Computed properties of FeRhPd2 (P4/mmm)

This crystal was derived from FeRhNi2 (P4/mmm) by replacing Ni by Pd.

How was it computed?
r2SCAN: meta-GGA DFT (VASP), gave the structure
HSE06: hybrid DFT (VASP), at the r2SCAN geometry
PBEsol: plane-wave DFT (VASP), relaxed for itself

Computing times, on virtual CPUs of a shared Intel Xeon server
Method | k-points | One run
r2SCAN (VASP) | 10×10×9 | not given
PBEsol (VASP) | 10×10×9 | not given
v2-sregTM (VASP) | 10×10×9 | not given
TPSS (VASP) | 10×10×9 | not given
HSE06 (VASP) | 8×8×8 | not given
PBEsol+DMFT (w2dynamics) | 16×16×16 | 18 min on 8 CPUs
One run is the wall time to compute the 4-atom cell from scratch, at fixed geometry with those k-points, plus any analysis of its bands, orbitals and charges, which differs between methods. HSE06 (VASP) takes its exact exchange from every second k-point along each axis. DMFT's k-points and times are for primitive cells, which can have fewer atoms, and one run covers its bands and all the iterations of its loop.

r2SCAN tends to overstate a metal's moments. HSE06 tends to make a metal's bands too wide and its moments too large, so a GGA is often nearer to measurement. Bulk FeRhPd2 was computed with parallel spins. At its relaxed geometry under PBEsol, the lower of two antiparallel starts ends within 15 meV per magnetic atom, so the true order is left open.

Where are the atoms?
{"space_group": "P4/mmm (No. 123)", "abc_angstrom": [3.798, 3.798, 3.923], "angles": [90, 90, 90], "sites": [["Fe", "1a", 0, 0, 0], ["Pd", "2e", 0, 0.5, 0.5], ["Rh", "1c", 0.5, 0.5, 0]]}

What does the calculation predict?
Method | Formation energy (eV/atom) | Spin moment per atom (μB) | Volume per atom (Å³) | Bulk modulus (GPa)
r2SCAN | −0.097 | 1.25 | 14.14 | 202
HSE06 | n/a | 1.32 | n/a | n/a
PBEsol | −0.010 | 1.09 | 13.70 | 219

It has no band gap in r2SCAN, and the states at the Fermi level are mainly Pd d and Rh d. It has none in HSE06 either. The machine-learned potential PET-OMat-S disagrees on the bulk modulus, giving 145 GPa. r2SCAN in the program GPAW has no result, as it didn't converge within the allowed steps. The hybrid M06-SX in the program VASP has no result, as it failed a test of convergence. Dynamical mean-field theory (PBEsol+DMFT in w2dynamics; U = 6.6 eV and J = 0.82 eV on Fe d; U = 5.1 eV and J = 0.7 eV on Pd d; U = 4.5 eV and J = 0.67 eV on Rh d) describes the paramagnet at 600 K. Such results depend on U and J. The paramagnet is a bad metal, in which d electrons of Fe scatter too strongly to form quasiparticles, so it has no mass enhancement. It has unscreened d moments of up to 2.9 μB.

What is known of its stability?
At 0 K, PBEsol finds no imaginary vibration at the zone centre.